Crystal record: SnGe5Pb2 (Pmm2)

This crystal was modelled from SnGe5Si2 (Pmm2; itself made from Ge by substitution) by replacing Si by Pb.

How was it computed?
Structure relaxed by r2SCAN in the program VASP. Relaxed separately: the machine-learned potential PET-OMat-S.

Computing times, on virtual CPUs of a shared Intel Xeon server
Method | k-points | One run
r2SCAN (VASP) | 10×5×7 | not given
r2SCAN (GPAW, second run) | 10×5×7 | 3.1 min on 8 CPUs
HSE06 (VASP) | 8×4×6 | not given
PET-OMat-S | n/a | under 1 s on 1 CPU
One run is the wall time to compute the 8-atom cell from scratch, at fixed geometry with those k-points, plus any analysis of its bands, orbitals and charges, which differs between methods. HSE06 (VASP) takes its exact exchange from every second k-point along each axis.

The density of states is a broadened average over interpolated bands, and can be 20% or more from the value at the Fermi level itself.

What does the calculation predict?
Formation energy (eV/atom): r2SCAN gives 0.159, PET-OMat-S gives 0.163
Volume per atom (Å³): r2SCAN gives 28.67, PET-OMat-S gives 29.99
Bulk modulus (GPa): PET-OMat-S gives 42
Density of states at E_F (states/eV per atom): r2SCAN gives 0.12

It has no band gap in r2SCAN, and the states at the Fermi level are mainly Ge p, Pb p and Sn p. It has none in HSE06 either.

What is known of its stability?
At 0 K, PET-OMat-S finds no imaginary vibration in a supercell of 32 atoms. In r2SCAN it is unstable against its elements.

Where are the atoms?
data_SnGe5Pb2
_symmetry_space_group_name_H-M 'Pmm2'
_symmetry_Int_Tables_number 25
_cell_length_a 4.262
_cell_length_b 8.677
_cell_length_c 6.2
_cell_angle_alpha 90
_cell_angle_beta 90
_cell_angle_gamma 90
loop_
_atom_site_label
_atom_site_fract_x
_atom_site_fract_y
_atom_site_fract_z
Pb1 0 0 0.0118
Pb2 0.5 0.5 0.2669
Ge1 0.5 0 0.281
Ge2 0.5 0.234 0.5103
Ge3 0 0.2432 0.7308
Sn1 0 0.5 0.9581